Relaxed structures: VNi14Ga

In VNi14Ga, one Ni atom in 28 (site 1 of 5) was replaced by Pd or Ag. All runs used one cell of 32 atoms, in which the atoms and the lattice relaxed.

VNi14Ga (P4/mmm), spin-polarized, relaxed in r2SCAN (doubtful):
{"group": "P4/mmm", "cell": {"a": 4.961, "c": 6.994}, "sites": [["Ga", "1c", 0.5, 0.5, 0], ["Ni", "1b", 0, 0, 0.5], ["Ni", "1d", 0.5, 0.5, 0.5], ["Ni", "2e", 0, 0.5, 0.5], ["Ni", "2f", 0, 0.5, 0], ["Ni", "8r", 0.2485, 0.2485, 0.2529], ["V", "1a", 0, 0, 0]]}

VNi14Ga (P4/mmm), spin-polarized, relaxed in PBEsol:
{"group": "P4/mmm", "cell": {"a": 4.937, "c": 6.968}, "sites": [["Ga", "1c", 0.5, 0.5, 0], ["Ni", "1b", 0, 0, 0.5], ["Ni", "1d", 0.5, 0.5, 0.5], ["Ni", "2e", 0, 0.5, 0.5], ["Ni", "2f", 0, 0.5, 0], ["Ni", "8r", 0.2482, 0.2482, 0.2519], ["V", "1a", 0, 0, 0]]}

Pd substituting for Ni (site 1 of 5) in VNi14Ga (P4/mmm), 1 in 28, spin-polarized, relaxed in r2SCAN (doubtful):
{"group": "I4/mmm", "cell": {"a": 7.046, "c": 14.065}, "sites": [["Ga", "4d", 0, 0.5, 0.25], ["Ni", "2b", 0, 0, 0.5], ["Ni", "4c", 0, 0.5, 0], ["Ni", "8f", 0.25, 0.25, 0.25], ["Ni", "8h", 0.2455, 0.2455, 0.5], ["Ni", "16n", 0, 0.247, 0.376], ["Ni", "16n", 0, 0.254, 0.1262], ["Pd", "2a", 0, 0, 0], ["V", "4e", 0, 0, 0.2478]]}

Pd substituting for Ni (site 1 of 5) in VNi14Ga (P4/mmm), 1 in 28, spin-polarized, relaxed in PBEsol:
{"group": "I4/mmm", "cell": {"a": 7.011, "c": 14.011}, "sites": [["Ga", "4d", 0, 0.5, 0.25], ["Ni", "2b", 0, 0, 0.5], ["Ni", "4c", 0, 0.5, 0], ["Ni", "8f", 0.25, 0.25, 0.25], ["Ni", "8h", 0.2456, 0.2456, 0.5], ["Ni", "16n", 0, 0.2468, 0.3754], ["Ni", "16n", 0, 0.2533, 0.1264], ["Pd", "2a", 0, 0, 0], ["V", "4e", 0, 0, 0.2484]]}

Ag substituting for Ni (site 1 of 5) in VNi14Ga (P4/mmm), 1 in 28, spin-polarized, relaxed in r2SCAN (doubtful):
{"group": "I4/mmm", "cell": {"a": 7.055, "c": 14.088}, "sites": [["Ag", "2a", 0, 0, 0], ["Ga", "4d", 0, 0.5, 0.25], ["Ni", "2b", 0, 0, 0.5], ["Ni", "4c", 0, 0.5, 0], ["Ni", "8f", 0.25, 0.25, 0.25], ["Ni", "8h", 0.243, 0.243, 0.5], ["Ni", "16n", 0, 0.2466, 0.3757], ["Ni", "16n", 0, 0.2563, 0.1272], ["V", "4e", 0, 0, 0.2468]]}

Ag substituting for Ni (site 1 of 5) in VNi14Ga (P4/mmm), 1 in 28, spin-polarized, relaxed in PBEsol:
{"group": "I4/mmm", "cell": {"a": 7.019, "c": 14.039}, "sites": [["Ag", "2a", 0, 0, 0], ["Ga", "4d", 0, 0.5, 0.25], ["Ni", "2b", 0, 0, 0.5], ["Ni", "4c", 0, 0.5, 0], ["Ni", "8f", 0.25, 0.25, 0.25], ["Ni", "8h", 0.2434, 0.2434, 0.5], ["Ni", "16n", 0, 0.2464, 0.3752], ["Ni", "16n", 0, 0.2558, 0.1272], ["V", "4e", 0, 0, 0.2473]]}
